Hexagonal Dy2Ti3Ni9As7 from first principles

The starting structure is that of Nd2Cu9Mn3As7 (P-6), with Nd replaced by Dy, Cu replaced by Ni, and Mn replaced by Ti.

Method
VASP relaxed the atoms and the lattice in PBE, with PBE PAW potentials (Ti_pv, Ni_pv, As, Dy_3), a 520 eV cutoff, Gaussian smearing of 0.1 eV and 3×3×7 k-points along the computed cell's own vectors. The spins are collinear and spin–orbit coupling is left out, so no moment has an orbital part. An atom's moment is the part within a sphere round it, so the atoms' moments needn't add up to the cell's.

Computing times, on virtual CPUs of a shared server
Method | k-points | Work | Runs | Total CPU time
PBE (VASP) | 3×3×7 | 1 cell of 21 atoms, relaxed | 5 | 4 h
A total includes any relaxation, mostly from another method's geometry, and further runs for band edges, spin states, other properties or references, whose cells and meshes can differ.

The 4f electrons of Dy are frozen in the core, as in Dy³⁺, so no computed moment includes theirs. By Hund's rules the free ion has 10 μB, from spin and orbit together, and a crystal's field can lower that. The PBE formation energy is against the pure elements, each relaxed by the same method, and has no fitted corrections. In a test on known compounds, such values lay typically 0.05 eV per atom from measured enthalpies, and over 0.18 in one case of ten. It doesn't show whether the crystal is stable against other compounds.

Results
Property | Method and value
Net spin moment of the 21-atom cell, without the 4f electrons of Dy | PBE gives 0.00 μB
Formation energy | PBE gives −0.784 eV/atom
Volume | PBE gives 14.43 Å³ per atom

In PBE the state given has no atom with a moment of 0.1 μB or more, and no gap or one of under 0.1 eV. Its spins started with sizes of 1.5 μB on Ni. The crystal was first relaxed from a start with parallel spins, and two other patterns of signs were then tried at that geometry. Both ended with much the same moments as the first. An order that wasn't tried may lie lower. The relaxation kept the symmetry of the atoms and their starting spins. Any distortions of under 0.02 Å were then averaged out.

Structure
The crystal is hexagonal, P-6 (No. 174), with a = 9.582 Å, c = 3.811 Å. These and the sites are of the conventional cell, and the computed one has 21 atoms.

Element | Site | Position | Spin moment in PBE, without the 4f electrons of Dy (μB)
Ti | 3k | 0.5610, 0.1111, 1/2 | 0.00
Ni | 3j | 0.3020, 0.3978, 0 | 0.00
Ni | 3j | 0.3839, 0.1789, 0 | 0.00
Ni | 3k | 0.0452, 0.2770, 1/2 | 0.00
As | 3j | 0.0818, 0.4442, 0 | 0.00
As | 3k | 0.2555, 0.2177, 1/2 | 0.00
As | 1e | 2/3, 1/3, 0 | 0.00
Dy | 1a | 0, 0, 0 | 0.00
Dy | 1d | 1/3, 2/3, 1/2 | 0.00